Relaxed structures from a DFT study of K on Si's site in Si2ON2 (Cmc21)

They can include metastable forms and reference structures, such as a clean host or a free molecule. Learned potentials proposed many of the starting structures, and made any amorphous part.

A periodic cell (KN32O16Si31, charge -3), relaxed in r2SCAN:
80
Lattice="8.8846 -5.5009 0 -8.8846 -5.5009 0 0 -5.5009 -9.712" pbc="T T T"
Si -2.949 -12.954 -9.683
O 4.508 -12.388 -9.664
Si -1.576 -10.219 -9.684
Si -2.884 -7.486 -9.704
O -4.475 -12.492 -9.526
Si 7.219 -10.264 -9.481
O 0.006 -9.882 -9.484
N 2.771 -14.358 -9
N 1.948 -11.701 -9.01
N 2.592 -8.987 -9.01
N 1.772 -6.338 -9.019
N -1.922 -11.754 -8.94
N -2.553 -9.011 -8.933
N 6.121 -8.993 -8.946
N -2.023 -6.32 -8.872
O -0.374 -15.445 -8.656
Si -5.965 -9.079 -7.397
Si 1.524 -6.264 -7.423
Si -1.529 -11.876 -7.267
Si 1.63 -11.842 -7.318
Si 2.834 -9.031 -7.309
Si -2.865 -9.118 -7.233
Si 5.948 -9.101 -7.237
Si -1.532 -6.333 -7.247
O 0.045 -12.177 -7.068
O -4.409 -9.43 -6.899
O 4.387 -9.344 -6.906
O 0.001 -6.626 -6.862
N 2.554 -13.065 -6.56
N -6.907 -10.293 -6.591
N 1.936 -10.312 -6.572
N 2.477 -7.523 -6.579
N -2.435 -13.11 -6.495
N -1.911 -10.369 -6.502
N 6.799 -10.382 -6.464
N -2.432 -7.63 -6.476
Si 1.643 -10.186 -4.861
Si -5.998 -7.453 -4.897
Si 2.9 -7.407 -4.94
Si -1.577 -4.699 -4.852
Si 1.603 -4.676 -4.944
Si -1.512 -10.199 -4.829
Si -2.836 -7.47 -4.825
Si 6.053 -7.425 -4.826
O 4.485 -7.059 -4.662
O 0.007 -4.386 -4.668
O 0.052 -9.852 -4.63
O -4.411 -7.17 -4.594
N 1.96 -11.731 -4.177
N 2.593 -8.913 -4.194
N 1.989 -6.166 -4.154
N -6.368 -8.957 -4.134
N 6.43 -8.938 -4.073
N -1.953 -6.199 -4.063
N -1.919 -11.686 -4.043
N -2.413 -8.961 -4.038
Si 2.865 -9.095 -2.47
Si 1.656 -6.286 -2.487
Si 2.906 -3.543 -2.457
Si -2.803 -9.14 -2.364
Si 7.394 -6.362 -2.362
Si -7.265 -6.264 -2.441
Si -1.557 -6.345 -2.41
Si -2.85 -3.595 -2.411
O -8.829 -6.762 -2.252
O -4.396 -9.426 -2.21
O 4.468 -9.375 -2.206
O 0.047 -6.592 -2.244
N 1.838 -10.235 -1.942
N -6.319 -7.545 -1.73
N 2.563 -7.518 -1.744
N 1.966 -4.785 -1.709
N -2.415 -7.62 -1.619
N 6.473 -7.627 -1.64
N -1.959 -4.862 -1.642
N -1.864 -10.357 -1.55
K 0.394 -8.543 -0.624
Si 2.977 -7.429 -0.031
Si 1.613 -4.675 -0.024
Si 2.799 -1.861 -0.012

A periodic cell (KN32O16Si31, charge -1), relaxed in r2SCAN:
80
Lattice="8.8846 -5.5009 0 -8.8846 -5.5009 0 0 -5.5009 -9.712" pbc="T T T"
Si 2.87 -12.851 -9.587
K -4.642 -10.498 -9.607
Si 1.512 -10.162 -9.643
Si 2.843 -7.509 -9.595
O -4.356 -13.022 -9.498
O 4.474 -12.358 -9.507
O -0.085 -9.832 -9.527
N 7.148 -11.689 -9.068
N -2.111 -14.488 -9.009
N -2.031 -11.671 -8.996
N -2.571 -8.887 -8.985
N 1.894 -11.624 -8.862
N 2.618 -14.273 -8.843
N -6.714 -11.736 -8.846
N 2.411 -8.985 -8.85
Si 6.102 -9.133 -7.385
Si -1.619 -11.821 -7.317
Si -2.904 -9.024 -7.286
Si -1.465 -6.325 -7.343
Si 1.681 -6.298 -7.292
Si 1.55 -11.804 -7.2
O 4.503 -9.435 -7.204
Si 2.887 -9.09 -7.21
Si -6.063 -9.005 -7.244
O -0.051 -12.09 -7.026
O 0.079 -6.637 -7.028
O -4.45 -9.336 -6.929
N -2.538 -13.1 -6.595
N -1.999 -10.312 -6.583
N 6.981 -10.341 -6.558
N -2.471 -7.522 -6.573
N -6.917 -10.294 -6.452
N 2.403 -13.035 -6.387
N 1.99 -10.324 -6.395
N 2.501 -7.6 -6.423
Si -1.644 -10.212 -4.906
Si 5.921 -7.483 -4.924
Si -2.901 -7.415 -4.9
Si -1.602 -4.686 -4.872
Si 2.78 -7.415 -4.76
Si 1.547 -4.628 -4.816
Si 1.518 -10.158 -4.749
Si -6.066 -7.37 -4.746
O -0.083 -9.913 -4.636
O 4.38 -7.151 -4.556
O -4.462 -7.068 -4.598
O -0.049 -4.313 -4.576
N -2.018 -11.745 -4.194
N -2.567 -8.955 -4.173
N 6.247 -9 -4.139
N -1.957 -6.201 -4.124
N -6.456 -8.879 -4.013
N 2.292 -8.86 -3.955
N 1.915 -6.122 -4.022
N 1.939 -11.621 -3.918
Si -2.905 -9.113 -2.494
Si 7.2 -6.423 -2.524
Si -1.632 -6.31 -2.45
Si -3.112 -3.607 -2.47
Si 1.535 -6.242 -2.355
Si 2.826 -3.522 -2.358
Si 2.532 -9.016 -2.252
Si -7.489 -6.346 -2.279
O -4.475 -9.368 -2.195
O 4.169 -9.436 -2.168
O -0.147 -1.362 -2.21
O -0.06 -6.489 -2.136
N -1.99 -10.391 -1.797
N -2.449 -7.63 -1.726
N 6.226 -7.606 -1.74
N -2.168 -4.839 -1.681
N 1.327 -10.213 -1.641
N -6.427 -7.523 -1.577
N 2.398 -7.477 -1.558
N 1.922 -4.757 -1.595
O 0.384 -9.892 -0.559
Si -1.256 -10.222 -0.243
Si -2.756 -7.56 -0.044
Si -1.645 -4.645 -0.039
Si -2.88 -1.831 -0.041

A periodic cell (KN32O16Si31, charge -1, atomic moments summing to 1.4 μB), relaxed in r2SCAN:
80
Lattice="8.8846 -5.5009 0 -8.8846 -5.5009 0 0 -5.5009 -9.712" pbc="T T T"
Si -2.856 -12.987 -9.688
Si -1.581 -10.222 -9.69
Si -2.884 -7.508 -9.7
O 4.494 -12.45 -9.602
O -4.404 -12.574 -9.499
Si 7.336 -10.344 -9.529
O -0.001 -9.859 -9.495
N 2.668 -14.373 -9.007
N 1.956 -11.676 -9.005
N 2.553 -8.943 -9
N 1.823 -6.433 -8.969
O -0.124 -15.659 -8.873
N -1.881 -11.762 -8.945
N -2.567 -9.032 -8.934
N 6.334 -9.007 -8.944
N -2.018 -6.342 -8.869
Si -6.003 -9.095 -7.385
Si -1.526 -11.88 -7.261
Si 1.634 -11.83 -7.314
Si 6.006 -9.119 -7.259
Si 2.857 -9.032 -7.303
Si 1.477 -6.275 -7.337
Si -2.902 -9.152 -7.24
Si -1.579 -6.395 -7.233
O 0.056 -12.171 -7.061
O 4.423 -9.352 -7.004
O -4.455 -9.48 -6.943
O -0.031 -6.711 -6.882
N 2.552 -13.064 -6.558
N -6.965 -10.291 -6.582
N 1.953 -10.303 -6.561
N 2.472 -7.529 -6.563
N -2.428 -13.127 -6.502
N -1.934 -10.383 -6.504
N 6.858 -10.394 -6.488
N -2.492 -7.658 -6.48
Si 1.611 -10.171 -4.876
Si -5.988 -7.431 -4.889
Si 2.889 -7.4 -4.912
Si -1.578 -4.713 -4.852
Si 1.583 -4.654 -4.918
Si -1.54 -10.22 -4.833
Si -2.852 -7.491 -4.819
Si 6.047 -7.452 -4.837
O 4.473 -7.103 -4.653
O 0.029 -9.872 -4.622
O -4.416 -7.15 -4.569
O -0.002 -4.373 -4.632
N -1.921 -11.718 -4.054
N 1.964 -11.691 -4.142
N 6.399 -8.967 -4.08
N -6.371 -8.933 -4.129
N 2.528 -8.908 -4.139
N -1.946 -6.221 -4.084
N 1.994 -6.146 -4.147
N -2.44 -8.985 -4.042
Si 1.646 -6.264 -2.486
Si 2.933 -3.559 -2.466
Si -2.788 -9.16 -2.364
Si 2.888 -9.045 -2.442
Si 7.375 -6.388 -2.38
Si -7.287 -6.33 -2.442
Si -1.559 -6.345 -2.431
Si -2.857 -3.614 -2.412
O 0.048 -6.564 -2.259
O -4.384 -9.429 -2.178
O 4.452 -9.397 -2.176
O -8.834 -6.782 -2.23
N 1.836 -10.245 -1.878
N -6.283 -7.537 -1.733
N 2.543 -7.506 -1.722
N 1.972 -4.769 -1.701
N -1.847 -10.385 -1.57
N -2.381 -7.638 -1.632
N 6.451 -7.639 -1.644
N -1.97 -4.876 -1.647
K 0.26 -8.252 -0.427
Si 2.911 -1.914 -0.053
Si 2.959 -7.42 -0.023
Si 1.59 -4.658 -0.026

A periodic cell (KN32O16Si31, charge +1), relaxed in r2SCAN:
80
Lattice="8.8846 -5.5009 0 -8.8846 -5.5009 0 0 -5.5009 -9.712" pbc="T T T"
Si -2.778 -12.999 -9.693
Si 1.479 -9.999 -9.684
O 4.362 -12.562 -9.602
Si 7.396 -10.37 -9.576
O -0.093 -9.741 -9.625
O -4.351 -12.644 -9.492
O -0.023 -15.868 -8.984
N -1.867 -11.727 -8.959
N 1.941 -11.539 -9.001
N 2.387 -8.74 -8.955
N -2.395 -14.486 -8.943
N 6.731 -11.784 -8.872
N -5.979 -10.235 -8.876
N -2.632 -9.006 -8.939
N -6.518 -11.368 -8.773
Si -1.509 -11.864 -7.273
Si 1.661 -11.817 -7.312
Si 6.055 -9.1 -7.284
Si 2.866 -8.992 -7.294
Si -1.639 -6.398 -7.259
Si -6.005 -9.278 -7.226
O 4.445 -9.317 -7.15
Si -2.88 -9.154 -7.238
Si 1.441 -6.276 -7.219
O 0.085 -12.177 -7.126
O -0.06 -6.822 -7.068
O -4.443 -9.553 -6.934
N 2.558 -13.153 -6.667
N 2.006 -10.303 -6.57
N -2.422 -13.106 -6.512
N -1.9 -10.367 -6.52
N 6.891 -10.384 -6.493
N -2.531 -7.651 -6.486
N 2.484 -7.488 -6.549
N 1.778 -4.793 -6.453
Si 1.632 -10.17 -4.872
Si -6.023 -7.472 -4.915
Si 2.901 -7.395 -4.881
Si -1.508 -10.213 -4.841
Si -2.875 -7.507 -4.819
Si 6.028 -7.414 -4.85
Si -1.653 -4.696 -4.829
Si 1.471 -4.642 -4.801
O 0.054 -9.845 -4.661
O 4.461 -6.997 -4.662
O -4.456 -7.216 -4.604
O -0.087 -4.348 -4.497
N 1.933 -11.737 -4.212
N 2.568 -8.906 -4.162
N -1.898 -11.713 -4.076
N -6.404 -8.96 -4.08
N -2.43 -8.988 -4.055
N 6.3 -8.951 -4.102
N -1.997 -6.219 -4.088
N 1.905 -6.167 -4.15
Si -7.323 -6.263 -2.481
Si 1.528 -6.313 -2.536
Si -2.734 -9.166 -2.374
Si 2.8 -9.131 -2.44
Si 7.39 -6.405 -2.404
Si -1.639 -6.318 -2.43
Si -2.951 -3.581 -2.432
Si 2.991 -3.543 -2.437
O -4.343 -9.414 -2.156
O -0.023 -6.464 -2.177
O 0.047 -1.35 -2.241
O 4.379 -9.327 -2.131
N 1.789 -10.267 -1.855
N 2.464 -7.509 -1.77
N 6.394 -7.61 -1.656
N -6.334 -7.537 -1.708
N -2.085 -4.858 -1.666
N -1.818 -10.399 -1.595
N -2.363 -7.647 -1.636
N 2.214 -4.937 -1.549
Si 3.017 -6.539 -0.516
K 0.413 -8.228 -0.221
Si -5.91 -7.338 -0.078
Si -1.673 -4.691 -0.018
Si -2.932 -1.993 -0.009

A periodic cell (KN32O16Si31, charge +3, atomic moments summing to 1.4 μB), relaxed in r2SCAN:
80
Lattice="8.8846 -5.5009 0 -8.8846 -5.5009 0 0 -5.5009 -9.712" pbc="T T T"
Si -2.772 -12.916 -9.698
K -4.631 -10.406 -9.678
Si 1.546 -10.238 -9.702
O 4.314 -12.716 -9.574
Si 2.956 -7.65 -9.601
O 0.006 -9.755 -9.517
O -4.365 -12.827 -9.35
N -1.967 -11.606 -8.958
N -2.329 -14.385 -8.897
N -6.817 -11.793 -8.945
N 1.802 -11.757 -8.941
N 6.769 -11.672 -8.939
N 2.57 -9.12 -8.918
N -2.521 -8.895 -8.942
N 2.457 -14.367 -8.812
Si -1.621 -11.75 -7.267
Si 2.892 -9.079 -7.256
Si -2.911 -8.998 -7.258
Si -1.628 -6.279 -7.26
Si 1.528 -6.262 -7.303
Si 1.496 -11.797 -7.246
Si 6.029 -9.027 -7.224
O -0.048 -6.615 -7.196
O -4.511 -9.321 -7.093
Si -6.114 -8.986 -7.137
O -0.07 -12.094 -6.973
O 4.467 -9.398 -7.019
N 1.877 -10.262 -6.561
N 2.52 -7.488 -6.619
N -2.558 -12.992 -6.545
N -7.026 -10.269 -6.475
N 6.956 -10.268 -6.513
N -2.003 -10.243 -6.525
N -2.573 -7.49 -6.504
N 2.395 -12.976 -6.366
Si 1.498 -9.957 -4.959
Si -1.632 -10.108 -4.859
Si 5.952 -7.334 -4.88
Si 2.858 -7.25 -4.948
Si -2.926 -7.341 -4.829
Si -1.618 -4.601 -4.836
Si 1.479 -4.598 -4.8
Si -6.057 -7.357 -4.712
O -0.054 -9.8 -4.6
O 4.405 -6.929 -4.63
O -4.493 -7.039 -4.487
O -0.071 -4.248 -4.529
N 2.478 -8.763 -4.271
N -2.01 -11.609 -4.116
N -2.538 -8.86 -4.106
N 6.304 -8.856 -4.134
N -2.007 -6.103 -4.087
N 1.87 -6.126 -4.108
N 2.109 -11.321 -3.989
N -6.475 -8.861 -4.011
N 2.155 -10.798 -2.708
Si 2.821 -9.067 -2.657
Si -2.915 -9.008 -2.459
Si 7.244 -6.328 -2.478
Si -2.927 -3.524 -2.476
Si 1.491 -6.373 -2.45
Si -1.637 -6.26 -2.428
Si 2.838 -3.643 -2.376
O -0.077 -12.234 -2.34
O 4.361 -9.365 -2.261
O -4.455 -9.398 -2.154
O -0.083 -6.585 -2.165
N -1.956 -10.284 -1.694
N 2.281 -7.748 -1.699
N -2.537 -7.526 -1.666
N 6.305 -7.526 -1.69
Si -7.55 -6.448 -1.674
N -2.048 -4.76 -1.656
N 1.972 -4.926 -1.643
N -6.437 -7.698 -1.508
O -7.803 -5.781 -0.194
Si 2.705 -7.459 -0.033
Si 6.883 -4.745 -0.041
Si -1.553 -4.6 -0.01
Si -2.975 -1.948 -0.029

A periodic cell (KN32O16Si31, charge -2, atomic moments summing to 0.7 μB), relaxed in r2SCAN:
80
Lattice="8.8846 -5.5009 0 -8.8846 -5.5009 0 0 -5.5009 -9.712" pbc="T T T"
Si -2.881 -12.973 -9.682
Si -1.572 -10.221 -9.687
Si -2.882 -7.503 -9.703
O 4.508 -12.416 -9.638
O -4.425 -12.53 -9.508
Si 7.296 -10.319 -9.499
O 0.009 -9.866 -9.489
N 2.735 -14.367 -8.989
N 1.965 -11.682 -9.006
N 2.561 -8.945 -9.007
N 1.774 -6.441 -8.997
N -1.891 -11.757 -8.939
N -2.556 -9.026 -8.932
N 6.256 -9.004 -8.94
N -2.015 -6.342 -8.866
O -0.221 -15.6 -8.743
Si -5.962 -9.064 -7.385
Si 1.49 -6.251 -7.355
Si -1.516 -11.881 -7.261
Si 1.641 -11.834 -7.316
Si 2.851 -9.03 -7.307
Si -2.871 -9.139 -7.232
Si 5.99 -9.111 -7.243
Si -1.557 -6.372 -7.234
O 0.061 -12.178 -7.065
O 4.413 -9.341 -6.966
O -4.417 -9.453 -6.908
O -0.014 -6.672 -6.859
N 2.569 -13.051 -6.553
N -6.919 -10.282 -6.591
N 1.947 -10.301 -6.571
N 2.481 -7.517 -6.585
N -2.421 -13.121 -6.495
N -1.912 -10.38 -6.499
N 6.833 -10.393 -6.472
N -2.453 -7.651 -6.468
Si 1.634 -10.185 -4.868
Si -5.981 -7.444 -4.89
Si 2.9 -7.412 -4.926
Si 1.606 -4.67 -4.931
Si -1.517 -10.216 -4.826
Si -2.834 -7.485 -4.811
Si 6.059 -7.442 -4.827
Si -1.566 -4.709 -4.848
O 4.485 -7.09 -4.667
O 0.015 -4.384 -4.659
O 0.048 -9.87 -4.624
O -4.402 -7.163 -4.572
N 1.968 -11.72 -4.172
N 2.563 -8.916 -4.166
N 2.001 -6.162 -4.152
N -6.351 -8.954 -4.137
N 6.427 -8.956 -4.075
N -1.936 -6.213 -4.069
N -1.916 -11.706 -4.042
N -2.414 -8.979 -4.034
Si -7.266 -6.284 -2.453
Si 1.666 -6.29 -2.485
Si 2.934 -3.565 -2.469
Si -2.781 -9.159 -2.358
Si 2.864 -9.108 -2.442
Si 7.4 -6.388 -2.368
Si -1.544 -6.349 -2.416
Si -2.852 -3.611 -2.413
O -4.376 -9.439 -2.189
O 4.463 -9.396 -2.2
O -8.817 -6.788 -2.246
O 0.06 -6.584 -2.247
N 1.862 -10.278 -1.855
N -6.29 -7.55 -1.755
N 2.561 -7.53 -1.731
N 1.983 -4.787 -1.708
N -1.837 -10.38 -1.554
N -2.387 -7.634 -1.623
N 6.47 -7.641 -1.64
N -1.958 -4.873 -1.643
K 0.359 -8.468 -0.577
Si 2.885 -1.897 -0.074
Si 2.975 -7.435 -0.019
Si 1.604 -4.67 -0.032

A periodic cell (KN32O16Si31, atomic moments summing to 0.7 μB), relaxed in r2SCAN:
80
Lattice="8.8846 -5.5009 0 -8.8846 -5.5009 0 0 -5.5009 -9.712" pbc="T T T"
Si 1.506 -10.148 -9.653
Si 2.861 -12.787 -9.639
K -4.616 -10.519 -9.626
Si 2.848 -7.497 -9.601
O -4.363 -12.997 -9.496
O -0.082 -9.844 -9.53
O 4.466 -12.468 -9.449
N 7.143 -11.684 -9.071
N -2.123 -14.488 -9.012
N -2.024 -11.68 -8.999
N -2.544 -8.897 -8.988
N 1.882 -11.631 -8.869
N 2.416 -8.981 -8.862
N 2.685 -14.267 -8.83
N -6.713 -11.721 -8.846
Si 6.095 -9.132 -7.385
Si -1.626 -11.826 -7.318
Si -2.88 -9.022 -7.298
Si -1.471 -6.317 -7.341
Si 1.668 -6.315 -7.3
Si 1.539 -11.788 -7.193
O 4.496 -9.441 -7.209
Si 2.888 -9.084 -7.219
Si -6.073 -9.019 -7.155
O -0.052 -12.089 -7.032
O -4.463 -9.321 -7.026
O 0.073 -6.637 -7.028
N -2.541 -13.101 -6.595
N -2.016 -10.318 -6.581
N 6.976 -10.338 -6.559
N -2.478 -7.522 -6.58
N 2.398 -13.033 -6.387
N -6.945 -10.299 -6.45
N 1.985 -10.319 -6.405
N 2.499 -7.595 -6.431
Si -1.652 -10.207 -4.904
Si 5.915 -7.475 -4.924
Si -2.907 -7.414 -4.904
Si -1.617 -4.683 -4.872
Si 1.505 -10.152 -4.759
Si 2.781 -7.412 -4.771
Si 1.521 -4.631 -4.798
Si -6.074 -7.358 -4.731
O -0.089 -9.902 -4.647
O -4.474 -7.064 -4.613
O 4.372 -7.136 -4.56
O -0.063 -4.303 -4.572
N -2.022 -11.74 -4.192
N -2.579 -8.952 -4.174
N 6.233 -8.994 -4.144
N -1.967 -6.201 -4.128
N -6.456 -8.883 -4.021
N 2.298 -8.862 -3.972
N 1.902 -6.129 -4.029
N 1.915 -11.616 -3.919
Si -2.906 -9.115 -2.493
Si 7.198 -6.418 -2.525
Si -1.645 -6.314 -2.455
Si -3.105 -3.602 -2.475
Si 1.51 -6.244 -2.367
Si 2.833 -3.527 -2.364
Si 2.54 -9.026 -2.284
Si -7.503 -6.352 -2.274
O -4.475 -9.385 -2.19
O 4.171 -9.432 -2.16
O -0.155 -1.373 -2.198
O -0.073 -6.501 -2.136
N -1.974 -10.383 -1.797
N -2.466 -7.628 -1.728
N 6.207 -7.593 -1.741
N -2.162 -4.836 -1.687
N 1.341 -10.212 -1.639
N -6.422 -7.526 -1.581
N 2.375 -7.492 -1.56
N 1.926 -4.77 -1.6
O 0.399 -9.835 -0.546
Si -1.255 -10.212 -0.243
Si -2.762 -7.562 -0.045
Si -1.637 -4.66 -0.048
Si -2.853 -1.853 -0.041

A periodic cell (KN32O16Si31, charge +2, atomic moments summing to 0.7 μB), relaxed in r2SCAN:
80
Lattice="8.8846 -5.5009 0 -8.8846 -5.5009 0 0 -5.5009 -9.712" pbc="T T T"
K 0.308 -13.498 -9.666
O 4.411 -12.476 -9.574
Si 1.478 -9.979 -9.629
O -0.095 -9.751 -9.645
O 0.163 -15.885 -9.484
O -4.337 -12.722 -9.47
N -2.275 -14.497 -8.982
N -1.88 -11.723 -8.988
N -2.625 -8.985 -8.977
N 6.858 -11.769 -8.936
N 1.991 -11.486 -8.924
N -6.023 -10.204 -8.853
N 2.352 -8.71 -8.887
N -6.47 -11.362 -8.729
Si -1.528 -11.853 -7.297
Si 1.666 -11.799 -7.257
Si -2.87 -9.135 -7.28
Si 6.103 -9.126 -7.335
Si 2.907 -9.023 -7.257
Si -1.59 -6.401 -7.298
O 4.488 -9.368 -7.231
Si -6.004 -9.266 -7.185
O 0.005 -6.777 -7.161
O 0.077 -12.155 -7.143
Si 1.534 -6.321 -7.149
O -4.432 -9.512 -6.956
N 2.52 -13.156 -6.606
N -2.438 -13.116 -6.556
N -1.904 -10.355 -6.555
N 6.964 -10.383 -6.531
N 2.044 -10.309 -6.494
N -2.5 -7.635 -6.527
N 2.53 -7.535 -6.47
N 1.816 -4.817 -6.405
Si -1.528 -10.221 -4.875
Si -6.018 -7.462 -4.871
Si -2.871 -7.497 -4.86
Si 6.02 -7.447 -4.888
Si 1.613 -10.16 -4.822
Si 2.905 -7.404 -4.8
Si -1.636 -4.707 -4.846
Si 1.481 -4.646 -4.756
O 0.033 -9.847 -4.654
O -4.448 -7.185 -4.62
O 4.467 -7.026 -4.613
O -0.081 -4.346 -4.48
N -1.893 -11.743 -4.144
N 1.939 -11.718 -4.13
N -2.471 -8.999 -4.111
N 6.267 -8.986 -4.131
N 2.518 -8.904 -4.063
N -1.969 -6.235 -4.117
N 1.921 -6.167 -4.079
N -6.416 -8.945 -4.032
Si 7.328 -6.431 -2.47
Si -1.643 -6.319 -2.452
Si 1.513 -6.328 -2.471
Si -2.985 -3.604 -2.452
Si -2.761 -9.156 -2.433
Si 2.79 -9.082 -2.353
Si -7.398 -6.371 -2.447
Si 2.982 -3.554 -2.397
O -0.024 -1.406 -2.244
O -4.355 -9.4 -2.146
O 4.348 -9.388 -2.085
O -0.036 -6.467 -2.132
N 1.709 -10.292 -1.896
N -1.872 -10.417 -1.696
N -2.379 -7.651 -1.675
N 6.332 -7.612 -1.704
N -2.095 -4.861 -1.693
N -6.37 -7.556 -1.649
N 2.423 -7.521 -1.648
N 2.234 -4.953 -1.489
Si 3.038 -6.481 -0.46
Si -2.761 -7.515 -0.013
Si -5.906 -7.349 -0.028
Si 7.455 -4.869 -0.021
Si -1.678 -4.685 -0.048
Si -2.904 -1.961 -0.036

A periodic cell (KN64O32Si63, charge -3), relaxed in r2SCAN:
160
Lattice="-8.8846 0 9.712 8.8846 0 9.712 -8.8846 11.0019 0" pbc="T T T"
N -6.287 7.511 0.708
O -0.416 1.015 1.028
Si -7.369 10.238 2.299
Si -1.57 4.667 2.43
Si -6.024 7.487 2.398
Si -10.446 10.21 2.423
Si -2.948 1.921 2.455
O -4.454 7.123 2.72
O -8.914 9.865 2.795
N 1.954 0.708 3.148
N -2.087 0.656 3.234
N -2.487 3.428 3.187
N -6.956 6.229 3.152
N -6.42 8.966 3.171
Si 1.561 0.839 4.789
Si -5.985 3.612 4.825
Si -7.313 6.365 4.824
Si -6.042 9.112 4.813
Si -1.602 0.827 4.854
Si -2.856 3.588 4.859
Si -1.567 6.34 4.857
Si -11.761 9.086 4.851
Si -2.882 9.102 4.885
O -0.022 1.153 5.069
O -4.415 3.985 5.06
O -8.893 6.656 5.094
O -4.458 9.408 5.117
N -6.314 2.112 5.547
N -2.493 2.09 5.628
N 2.475 2.069 5.613
N -1.924 4.829 5.613
N -6.915 4.864 5.574
N -6.404 7.604 5.597
N -2.498 7.575 5.618
N -10.853 10.326 5.636
N -6.953 10.349 5.6
Si -6.04 1.918 7.283
Si -2.881 1.933 7.296
Si 2.864 1.931 7.275
Si -7.245 4.717 7.251
Si -1.557 4.676 7.285
Si 1.586 4.697 7.273
Si -11.771 7.43 7.293
Si -2.878 7.424 7.289
Si -6.033 7.461 7.264
Si -10.48 10.183 7.299
Si -7.333 10.208 7.259
Si -1.55 10.172 7.346
O -4.439 1.635 7.526
O 4.446 1.618 7.54
O -8.857 4.413 7.472
O 0.015 4.37 7.522
O -4.461 7.116 7.51
O -8.901 9.88 7.534
N -7.094 0.791 7.782
N 1.931 0.7 8.046
N 2.484 3.438 8.032
N -6.295 3.519 7.997
N -6.964 6.235 8.021
N -1.951 6.179 8.046
N 1.943 6.201 8.021
N -6.431 8.958 8.024
N -1.966 0.684 8.061
N -2.435 3.421 8.05
N -10.851 6.182 8.054
N -11.375 8.926 8.059
N -2.534 8.927 8.053
K -8.478 2.496 9.164
Si -1.609 0.846 9.733
Si 1.548 0.853 9.716
Si -5.857 3.614 9.711
Si -2.824 3.619 9.715
Si 2.822 3.607 9.709
Si 5.921 3.58 9.728
Si -10.49 6.321 9.729
Si -7.33 6.323 9.701
Si -1.55 6.332 9.721
Si 1.584 6.362 9.699
Si -2.961 9.009 9.719
Si -14.96 9.14 9.716
Si -11.786 9.087 9.728
Si -6.103 9.084 9.703
O -4.324 4.197 9.846
Si 7.168 0.756 9.91
O 4.374 4.052 9.906
O -8.913 6.625 9.947
O 0.008 6.73 9.935
O -4.532 9.338 9.926
O -13.336 9.402 9.946
O -0.028 1.192 9.958
N -6.915 4.838 10.436
N 1.846 4.814 10.443
N -15.942 10.196 10.429
N 6.085 2.045 10.455
N -2.539 2.091 10.491
N 2.493 2.086 10.47
N -6.106 2.193 10.451
N -10.856 4.795 10.471
N -1.827 4.802 10.477
N -2.556 7.507 10.465
N -11.393 7.572 10.49
N -6.455 7.586 10.464
N -2.152 10.227 10.527
N -10.839 10.328 10.484
N -6.992 10.342 10.47
Si -5.992 1.927 12.048
Si -7.279 4.659 12.112
Si 1.555 4.717 12.133
Si -6.039 7.435 12.127
Si -2.902 1.924 12.177
Si 2.819 1.951 12.165
Si -1.561 4.673 12.167
Si -11.773 7.435 12.164
Si -2.885 7.43 12.152
Si -10.467 10.184 12.159
Si -7.332 10.2 12.161
O -8.875 4.373 12.339
O -4.465 7.102 12.372
O -8.899 9.828 12.389
O -4.432 1.593 12.537
O 4.371 1.642 12.501
O 0.002 4.369 12.472
N -1.928 0.694 12.916
N 1.883 0.715 12.902
N -6.386 3.441 12.907
N -2.494 3.438 12.921
N 2.502 3.492 12.864
N -10.834 6.184 12.898
N -6.953 6.189 12.879
N -1.968 6.179 12.906
N -11.384 8.943 12.922
N -6.383 8.949 12.871
N -2.488 8.919 12.91
Si -1.556 0.834 14.598
Si 1.59 0.84 14.629
Si -6.025 3.566 14.556
Si -2.879 3.571 14.594
Si -7.3 6.327 14.555
Si -1.584 6.34 14.574
Si -6.035 9.084 14.559
O 0.004 1.193 14.83
O -4.449 3.887 14.847
O -8.878 6.658 14.801
O -4.452 9.394 14.803
N -6.938 4.821 15.316
N -1.962 4.83 15.337
N -6.369 7.557 15.299
N -2.499 7.578 15.338
N -6.998 10.276 15.27
N -2.479 2.074 15.369
N -10.849 10.342 15.371
Si -2.845 1.902 17.049
Si -1.572 4.688 17.001
Si -6.022 7.47 16.99
Si -7.327 10.253 17.024
O -4.45 7.085 17.225
O -8.894 9.754 17.21
N -6.361 8.968 17.715
N -2.467 3.431 17.785
N -1.914 0.682 17.852
